Relaxed structures: Y3MoO6

The amount of Ti in Y3MoO6 was varied, by putting it in place of one Y atom in cells of 40 and 20 atoms. In each cell the atoms and the lattice relaxed.

Ti substituting for Y in Y3MoO6 (R-3), 8.33% Ti, spin-polarized, relaxed in r2SCAN (doubtful):
40
Lattice="4.7352 2.7335 -7.2214 -4.6897 2.7372 -7.1906 -0.026 5.4363 7.1932" pbc="T T T"
O 1.876 5.245 -10.102
O -0.71 7.199 -10.054
Mo 0.01 5.43 -9.026
O 0.716 3.749 -7.963
O -1.831 5.703 -7.97
O 1.141 6.957 -8.019
O 3.101 2.953 -5.902
O -3.681 4.029 -5.872
Y 1.465 7.28 -5.856
O 0.617 9.369 -5.909
Y 0.876 3.281 -5.834
Y -2.293 5.794 -5.815
Y -2.359 2.379 -5.046
Y 3.863 4.91 -5.011
Y -1.432 9.051 -4.966
O -0.987 4.154 -4.892
O 1.631 5.234 -4.903
O -0.588 6.973 -4.946
Mo 0.001 5.5 -3.566
O -1.094 9.187 -2.759
O 0.627 3.928 -2.298
Y 1.484 1.799 -2.171
O -1.581 5.803 -2.201
Y -3.82 6.037 -2.187
O 0.904 6.803 -2.176
Y 2.334 8.531 -2.235
Y -1.436 3.628 -1.433
Y 2.312 5.127 -1.417
O 3.695 6.905 -1.383
Ti -0.872 7.607 -1.372
O -0.623 1.528 -1.325
O -3.004 7.947 -1.229
Mo -0.001 0.001 -0.003
O -0.721 7.147 0.563
O -1.123 3.924 0.733
O 1.879 5.229 0.749
Mo 0 5.444 1.749
O 0.74 3.75 2.834
O -1.869 5.663 2.808
O 1.107 6.949 2.832

Ti substituting for Y in Y3MoO6 (R-3), 8.33% Ti, spin-polarized, relaxed in PBEsol:
40
Lattice="4.7132 2.7288 -7.0878 -4.6714 2.7335 -7.0596 -0.025 5.4092 7.054" pbc="T T T"
O 1.848 5.223 -9.933
O -0.686 7.195 -9.876
Mo -0.005 5.416 -8.888
O 1.134 6.924 -7.893
O 0.639 3.728 -7.825
O -1.808 5.703 -7.822
O 3.072 2.948 -5.859
O 0.619 9.321 -5.851
O -3.648 4.029 -5.8
Y 0.868 3.263 -5.701
Y -2.277 5.784 -5.681
Y 1.464 7.246 -5.744
Y -2.35 2.365 -4.996
Y 3.858 4.887 -4.956
Y -1.423 9.039 -4.907
O -0.987 4.135 -4.77
O 1.632 5.21 -4.798
O -0.581 6.966 -4.841
Mo 0.006 5.49 -3.497
O -1.082 9.135 -2.711
O 0.634 3.898 -2.288
O -1.568 5.81 -2.162
Y 2.297 8.507 -2.18
Y 1.48 1.785 -2.081
Y -3.819 6.031 -2.109
O 0.866 6.784 -2.111
Y -1.431 3.618 -1.454
Y 2.296 5.104 -1.417
O 3.644 6.88 -1.363
Ti -0.903 7.585 -1.363
O -0.649 1.536 -1.287
O -2.894 7.92 -1.113
Mo -4.678 8.142 -0.041
O -0.698 7.102 0.547
O -1.116 3.919 0.706
O 1.866 5.201 0.739
Mo 0 5.424 1.718
O 0.728 3.743 2.791
O -1.862 5.64 2.753
O 1.115 6.908 2.789

Ti substituting for Y in Y3MoO6 (R-3), 8.33% Ti, spin-polarized, relaxed in HSE06:
40
Lattice="4.7146 2.718 -7.2314 -4.6742 2.721 -7.2042 -0.0228 5.4221 7.2115" pbc="T T T"
O 1.87 5.216 -10.105
O -0.711 7.16 -10.065
O -1.075 3.765 -9.981
Mo 0.01 5.405 -9.036
O 0.702 3.717 -7.972
O -1.83 5.674 -7.983
O 1.142 6.928 -8.026
Mo 4.712 2.72 -7.23
O 3.092 2.937 -5.902
O -3.673 4.005 -5.876
Y 1.459 7.252 -5.863
O 0.614 9.335 -5.906
Y 0.873 3.265 -5.846
Y -2.288 5.767 -5.83
Y -2.356 2.368 -5.037
Y 3.846 4.887 -5.008
O -0.588 6.938 -4.953
Y -1.429 9.011 -4.963
O -0.986 4.135 -4.906
O 1.622 5.211 -4.918
Mo 0.002 5.467 -3.579
O 0.622 3.917 -2.295
Y 1.48 1.792 -2.188
O -1.569 5.785 -2.211
Y -3.806 6.012 -2.196
O 0.906 6.77 -2.2
Y 2.327 8.497 -2.233
Y -1.428 3.614 -1.421
Y 2.303 5.106 -1.408
O 3.684 6.879 -1.374
Ti -0.857 7.56 -1.352
O -0.616 1.519 -1.325
O -3.007 7.913 -1.25
O -0.717 7.132 0.585
O -1.118 3.912 0.742
O 1.868 5.207 0.755
Mo 0 5.423 1.76
O 0.735 3.734 2.839
O -1.861 5.647 2.819
O 1.101 6.923 2.837

Ti substituting for Y in Y3MoO6 (R-3), 16.7% Ti, spin-polarized, relaxed in r2SCAN (doubtful):
20
Lattice="4.6618 2.6971 3.5265 -4.7145 2.7037 3.5876 -0.0207 -5.4348 3.5825" pbc="T T T"
Mo -0.036 -5.387 3.624
O -0.736 1.688 4.121
O 1.826 -0.228 4.262
O -1.118 -1.739 4.397
Y 2.292 -2.379 4.923
O -4.121 1.165 4.878
O 3.065 3.037 4.93
Y 0.843 3.286 4.934
O 0.868 -4.094 5.009
Y -3.254 -0.954 4.981
Mo -0.044 -0.053 5.291
Y 3.221 0.859 5.726
Y -2.411 2.362 5.69
Ti -0.906 -3.301 5.805
O 4.037 -1.223 5.77
O -1.048 4.134 5.806
O -3.036 -2.941 5.983
O 1.06 1.473 6.327
O 0.663 -1.683 6.392
O -1.882 0.224 6.351

Ti substituting for Y in Y3MoO6 (R-3), 16.7% Ti, spin-polarized, relaxed in PBEsol (doubtful: this method may have relaxed the cell to another structure than the given one):
20
Lattice="4.8806 2.7674 3.2038 -4.8683 2.648 3.2664 -0.0971 -5.4771 3.2785" pbc="T T T"
Mo -0.073 0.114 0.164
O -0.612 1.66 3.658
O 1.835 -0.28 3.804
O -1.23 -1.814 4.031
O 0.939 -3.958 4.403
O -4.281 1.067 4.449
O 3.06 3.138 4.423
Y 2.373 -2.31 4.627
Y -3.375 -1.051 4.707
Y 0.84 3.347 4.704
Mo -0.034 -0.079 4.772
Y -2.446 2.293 4.908
Y 3.306 0.889 5.011
Ti -0.879 -3.473 5.063
O 4.182 -1.167 5.267
O -1.146 4.069 5.501
O -3.185 -3.025 5.707
O -1.878 0.232 5.749
O 1.153 1.396 5.766
O 0.645 -1.634 5.897
